Relaxed structures: Ir2Ni2Cu2AlGa5

Hydrostatic pressure was applied to Ir2Ni2Cu2AlGa5. The atoms and the lattice relaxed at each pressure.

Ir2Ni2Cu2AlGa5 (I4mm), at 4 GPa, relaxed in r2SCAN (VASP):
{"group": "I4mm", "cell": {"a": 4.206, "c": 17.222}, "sites": [["Al", "2a", 0, 0, 0.6629], ["Cu", "4b", 0, 0.5, 0.2451], ["Ga", "2a", 0, 0, 0.0079], ["Ga", "2a", 0, 0, 0.1633], ["Ga", "2a", 0, 0, 0.3299], ["Ga", "2a", 0, 0, 0.5085], ["Ga", "2a", 0, 0, 0.8284], ["Ir", "4b", 0, 0.5, 0.418], ["Ni", "4b", 0, 0.5, 0.0864]]}

Ir2Ni2Cu2AlGa5 (I4mm), at 4 GPa, relaxed in PBEsol (VASP):
{"group": "I4mm", "cell": {"a": 4.201, "c": 17.169}, "sites": [["Al", "2a", 0, 0, 0.663], ["Cu", "4b", 0, 0.5, 0.2453], ["Ga", "2a", 0, 0, 0.0078], ["Ga", "2a", 0, 0, 0.1634], ["Ga", "2a", 0, 0, 0.3298], ["Ga", "2a", 0, 0, 0.5083], ["Ga", "2a", 0, 0, 0.8285], ["Ir", "4b", 0, 0.5, 0.418], ["Ni", "4b", 0, 0.5, 0.0863]]}

Ir2Ni2Cu2AlGa5 (I4mm), at 8 GPa, relaxed in r2SCAN (VASP):
{"group": "I4mm", "cell": {"a": 4.18, "c": 17.106}, "sites": [["Al", "2a", 0, 0, 0.663], ["Cu", "4b", 0, 0.5, 0.2452], ["Ga", "2a", 0, 0, 0.0082], ["Ga", "2a", 0, 0, 0.1635], ["Ga", "2a", 0, 0, 0.3293], ["Ga", "2a", 0, 0, 0.5087], ["Ga", "2a", 0, 0, 0.828], ["Ir", "4b", 0, 0.5, 0.4179], ["Ni", "4b", 0, 0.5, 0.0865]]}

Ir2Ni2Cu2AlGa5 (I4mm), at 8 GPa, relaxed in PBEsol (VASP):
{"group": "I4mm", "cell": {"a": 4.174, "c": 17.053}, "sites": [["Al", "2a", 0, 0, 0.6631], ["Cu", "4b", 0, 0.5, 0.2453], ["Ga", "2a", 0, 0, 0.0081], ["Ga", "2a", 0, 0, 0.1636], ["Ga", "2a", 0, 0, 0.3293], ["Ga", "2a", 0, 0, 0.5085], ["Ga", "2a", 0, 0, 0.828], ["Ir", "4b", 0, 0.5, 0.4179], ["Ni", "4b", 0, 0.5, 0.0864]]}

Ir2Ni2Cu2AlGa5 (I4mm), at 16 GPa, relaxed in r2SCAN (VASP):
{"group": "I4mm", "cell": {"a": 4.132, "c": 16.91}, "sites": [["Al", "2a", 0, 0, 0.6633], ["Cu", "4b", 0, 0.5, 0.2451], ["Ga", "2a", 0, 0, 0.0087], ["Ga", "2a", 0, 0, 0.1639], ["Ga", "2a", 0, 0, 0.3285], ["Ga", "2a", 0, 0, 0.5091], ["Ga", "2a", 0, 0, 0.8273], ["Ir", "4b", 0, 0.5, 0.4178], ["Ni", "4b", 0, 0.5, 0.0867]]}

Ir2Ni2Cu2AlGa5 (I4mm), at 16 GPa, relaxed in PBEsol (VASP):
{"group": "I4mm", "cell": {"a": 4.126, "c": 16.857}, "sites": [["Al", "2a", 0, 0, 0.6634], ["Cu", "4b", 0, 0.5, 0.2452], ["Ga", "2a", 0, 0, 0.0086], ["Ga", "2a", 0, 0, 0.164], ["Ga", "2a", 0, 0, 0.3285], ["Ga", "2a", 0, 0, 0.5089], ["Ga", "2a", 0, 0, 0.8273], ["Ir", "4b", 0, 0.5, 0.4178], ["Ni", "4b", 0, 0.5, 0.0866]]}
